Magnetic moments of Ca2Fe2SiO7 (P21)

The starting structure is that of Ca2Al2SiO7 (P21), with Al replaced by Fe.

Method
VASP relaxed the atoms and the lattice in PBE+U, with PBE PAW potentials (O, Si, Ca_pv, Fe_pv), a 520 eV cutoff, Gaussian smearing of 0.05 eV, U = 5.3 eV on Fe d and 5×3×3 k-points along the computed cell's own vectors. r2SCAN was run once at that geometry, with no U, from the same starting spins. The spins are collinear and spin–orbit coupling is left out, so no moment has an orbital part. An atom's moment is the part within a sphere round it, so the atoms' moments needn't add up to the cell's. In a test, such moments on V to Ni lay typically 0.2 to 0.4 μB from measured ordered moments. In a test, a search of spin orders like the one below ended with antiparallel spins for three in four known antiferromagnets, and with parallel ones for seven in eight ferromagnets.

Computing times, on virtual CPUs of a shared server
Method | k-points | Work | Runs | Total CPU time
PBE+U (VASP) | 5×3×3 | 1 cell of 24 atoms, relaxed | 8 | 3.3 h
r2SCAN (VASP) | 5×3×3 | 1 cell of 24 atoms, fixed geometry | 1 | 52 min
A total includes any relaxation, mostly from another method's geometry, and further runs for band edges, spin states, other properties or references, whose cells and meshes can differ.

The PBE+U formation energy is against the pure elements, each relaxed by the same method but with no U on Fe. It includes the fitted corrections of Wang et al. (2021) that the Materials Project uses: −0.687 eV for each O and −2.256 eV for each Fe. In a test on known compounds, such values lay typically 0.05 eV per atom from measured enthalpies, and over 0.18 in one case of ten. It doesn't show whether the crystal is stable against other compounds.

Structure
The crystal is monoclinic (P21). Its 24-atom cell in POSCAR format:
Ca2Fe2SiO7
1.0
5.1985 0 -0.018
0 8.0007 0
-0.0367 0 7.9438
O Si Ca Fe
14 2 4 4
Direct
0.8044 0.472 0.7574
0.1956 0.972 0.2426
0.7711 0.423 0.4343
0.2289 0.923 0.5657
0.8063 0.6034 0.0986
0.1937 0.1034 0.9014
0.2062 0.3328 0.18
0.7938 0.8328 0.82
0.2222 0.6695 0.3654
0.7778 0.1695 0.6346
0.6756 0.1377 0.1134
0.3244 0.6377 0.8866
0.7693 0.8458 0.4051
0.2307 0.3458 0.5949
0.0787 0.8521 0.3938
0.9213 0.3521 0.6062
0.4689 0.3416 0.924
0.5311 0.8416 0.076
0.5196 0.6778 0.6017
0.4804 0.1778 0.3983
0.0028 0.5048 0.2669
0.9972 0.0048 0.7331
0.0268 0.1394 0.1063
0.9732 0.6394 0.8937

Spin moments in μB, in the same order of atoms:
PBE+U: −0.08 −0.08 0.10 0.10 0.01 0.01 0.01 0.01 0.10 0.10 −0.19 −0.19 0.01 0.01 0.00 0.00 0.00 0.00 0.00 0.00 4.21 4.21 −4.14 −4.14
r2SCAN: −0.11 −0.11 0.12 0.12 0.02 0.02 0.01 0.01 0.13 0.13 −0.25 −0.25 0.00 0.00 0.00 0.00 0.00 0.00 0.01 0.01 3.98 3.98 −3.89 −3.89

Results
Property | Method and value
Net spin moment of the 24-atom cell | PBE+U gives 0.00 μB, r2SCAN gives 0.00 μB
Formation energy | PBE+U gives −2.689 eV/atom
Volume | PBE+U gives 13.77 Å³ per atom

In PBE+U the state given has antiparallel spins that cancel, and a gap at the computed k-points. Its spins started with sizes of 5 μB on Fe. The crystal was first relaxed from a start with parallel spins, and two other patterns of signs were then tried at that geometry. The lower lay 106 meV per atom of Fe below the first state, so it was relaxed in its turn and is the one given. The first had parallel spins, with a net moment of 20.00 μB for this cell. An order that wasn't tried may lie lower. The relaxation kept the symmetry of the atoms and their starting spins. Any distortions of under 0.02 Å were then averaged out.